BaAuZn2Ga (I4mm)

The starting structure is a calculated one from the Open Quantum Materials Database.

Method
r2SCAN: meta-GGA DFT, gave the structure
PBEsol: plane-wave DFT, relaxed for itself

Computing times, on virtual CPUs of a shared Intel Xeon server
Method | k-points | One run
r2SCAN | 8×8×8 | 86 s on 1 CPU
PBEsol | 8×8×8 | 69 s on 1 CPU
r2SCAN+rVV10+SOC | 8×8×8 | 2.2 min on 2 CPUs
HSE06 | 7×7×7 | 1.8 min on 4 CPUs
One run is the wall time to compute the 5-atom cell from scratch, at fixed geometry with those k-points, plus any analysis of its bands, orbitals and charges, which differs between methods.

The plasma energy is the unscreened one, from the bands' slopes on the Fermi surface, which was sampled on a fine grid of its own, and not on the k-mesh. It is not the plasmon's energy, which is shifted by transitions between bands. Among metals that have been measured, Drude fits to optical data mostly come within 10% of such values for simple and noble metals. They are up to about 40% lower for transition metals and their compounds, and lower still for strongly correlated ones. The mean over directions is a root mean square. Spin-orbit coupling can matter with Au: in tests on metals with 5d elements, it lowered the plasma energy by 5% typically and 17% at most. The product ρλ of resistivity and mean free path follows from the Fermi surface alone, which was sampled on a fine grid of its own, and not on the k-mesh. It assumes one mean free path λ for all electrons, and gives neither ρ nor λ by itself. The smaller it is, the less resistivity a thin film's or wire's surfaces add. As a guide to real films it is rough: among metals that have been measured, fits to resistivity against thickness match it for some, and are larger for most, at times tenfold. The mean over directions is a harmonic one. Spin-orbit coupling can matter with Au: in tests on W and Pt, it raised ρλ by 10 to 25%.

Structure
The crystal is tetragonal (I4mm). Its primitive cell in POSCAR format:
BaAuZn2Ga
1.0
-4.5806 0 0
0 4.5806 0
2.2903 -2.2903 -5.2917
Zn Ga Ba Au
2 1 1 1
Direct
0.7555 0.2555 0.511
0.2555 0.7555 0.511
0.3698 0.3698 0.7395
0.9995 0.9995 0.999
0.6237 0.6237 0.2474

Properties
Property | Method and value
Formation energy (eV/atom) | r2SCAN gives −0.459, PBEsol gives −0.413
Volume per atom (Å³) | r2SCAN gives 22.21, PBEsol gives 21.50
Drude plasma energy (mean over directions), in eV | r2SCAN gives 4.12, PBEsol gives 4.28
Resistivity times mean free path, ρλ (mean over directions), in 10⁻¹⁶ Ω m² | r2SCAN gives 19.0, PBEsol gives 16.9

It has no band gap in r2SCAN. It has none in HSE06 either.

Stability
At 0 K, the machine-learned potential MACE-MPA-0 finds no imaginary vibration in a supercell of 40 atoms.